Relaxed structures: MgHgS2

In MgHgS2, every Hg atom was replaced by Zn or Cd. Each began in the structure of MgHgS2, and the atoms and the lattice relaxed within its symmetry.

MgHgS2 (R-3m), relaxed in HSE06 (our DFT code):
{"group": "R-3m", "cell": {"a": 3.971, "c": 21.42}, "sites": [["Hg", "3b", 0, 0, 0.5], ["Mg", "3a", 0, 0, 0], ["S", "6c", 0, 0, 0.3922]]}

MgHgS2 (R-3m), relaxed in LDA (GPAW):
{"group": "R-3m", "cell": {"a": 3.87, "c": 21.197}, "sites": [["Hg", "3b", 0, 0, 0.5], ["Mg", "3a", 0, 0, 0], ["S", "6c", 0, 0, 0.3919]]}

MgHgS2 (R-3m), relaxed in r2SCAN+D3(BJ) (VASP):
{"group": "R-3m", "cell": {"a": 3.896, "c": 21.506}, "sites": [["Hg", "3b", 0, 0, 0.5], ["Mg", "3a", 0, 0, 0], ["S", "6c", 0, 0, 0.3923]]}

MgZnS2 (R-3m), unstable to distortion according to a learned potential, relaxed in HSE06 (our DFT code):
{"group": "R-3m", "cell": {"a": 3.957, "c": 20.43}, "sites": [["Mg", "3a", 0, 0, 0], ["S", "6c", 0, 0, 0.396], ["Zn", "3b", 0, 0, 0.5]]}

MgZnS2 (R-3m), unstable to distortion according to a learned potential, relaxed in PBEsol (our DFT code):
{"group": "R-3m", "cell": {"a": 3.927, "c": 20.283}, "sites": [["Mg", "3a", 0, 0, 0], ["S", "6c", 0, 0, 0.3959], ["Zn", "3b", 0, 0, 0.5]]}

MgZnS2 (R-3m), unstable to distortion according to a learned potential, relaxed in r2SCAN (our DFT code):
{"group": "R-3m", "cell": {"a": 3.937, "c": 20.419}, "sites": [["Mg", "3a", 0, 0, 0], ["S", "6c", 0, 0, 0.3966], ["Zn", "3b", 0, 0, 0.5]]}

MgZnS2 (R-3m), unstable to distortion according to a learned potential, relaxed in LDA (GPAW):
{"group": "R-3m", "cell": {"a": 3.867, "c": 20.089}, "sites": [["Mg", "3a", 0, 0, 0], ["S", "6c", 0, 0, 0.396], ["Zn", "3b", 0, 0, 0.5]]}

MgZnS2 (R-3m), unstable to distortion according to a learned potential, relaxed in r2SCAN+D3(BJ) (VASP):
{"group": "R-3m", "cell": {"a": 3.891, "c": 20.391}, "sites": [["Mg", "3a", 0, 0, 0], ["S", "6c", 0, 0, 0.3966], ["Zn", "3b", 0, 0, 0.5]]}

MgCdS2 (R-3m), unstable to distortion according to a learned potential, relaxed in HSE06 (our DFT code):
{"group": "R-3m", "cell": {"a": 3.971, "c": 21.515}, "sites": [["Cd", "3b", 0, 0, 0.5], ["Mg", "3a", 0, 0, 0], ["S", "6c", 0, 0, 0.3925]]}

MgCdS2 (R-3m), unstable to distortion according to a learned potential, relaxed in PBEsol (our DFT code):
{"group": "R-3m", "cell": {"a": 3.933, "c": 21.396}, "sites": [["Cd", "3b", 0, 0, 0.5], ["Mg", "3a", 0, 0, 0], ["S", "6c", 0, 0, 0.3923]]}

MgCdS2 (R-3m), unstable to distortion according to a learned potential, relaxed in r2SCAN (our DFT code):
{"group": "R-3m", "cell": {"a": 3.946, "c": 21.59}, "sites": [["Cd", "3b", 0, 0, 0.5], ["Mg", "3a", 0, 0, 0], ["S", "6c", 0, 0, 0.3928]]}

MgCdS2 (R-3m), unstable to distortion according to a learned potential, relaxed in LDA (GPAW):
{"group": "R-3m", "cell": {"a": 3.869, "c": 21.196}, "sites": [["Cd", "3b", 0, 0, 0.5], ["Mg", "3a", 0, 0, 0], ["S", "6c", 0, 0, 0.3924]]}

MgCdS2 (R-3m), unstable to distortion according to a learned potential, relaxed in r2SCAN+D3(BJ) (VASP):
{"group": "R-3m", "cell": {"a": 3.897, "c": 21.571}, "sites": [["Cd", "3b", 0, 0, 0.5], ["Mg", "3a", 0, 0, 0], ["S", "6c", 0, 0, 0.3927]]}
